Relaxed structures: ScLaBiAlO6

In ScLaBiAlO6, every Bi atom was replaced by Ti, In or Lu. Each began in the structure of ScLaBiAlO6, and the atoms and the lattice relaxed within its symmetry.

ScLaLuAlO6 (R3), held on the lattice of ScLaBiAlO6, relaxed in LDA (VASP):
{"group": "R3", "cell": {"a": 5.486, "c": 13.501}, "sites": [["Al", "3a", 0, 0, 0.2146], ["La", "3a", 0, 0, 0.9756], ["Lu", "3a", 0, 0, 0.4963], ["O", "9b", 0.0738, 0.3547, 0.7966], ["O", "9b", 0.0957, 0.7598, 0.2865], ["Sc", "3a", 0, 0, 0.7211]]}
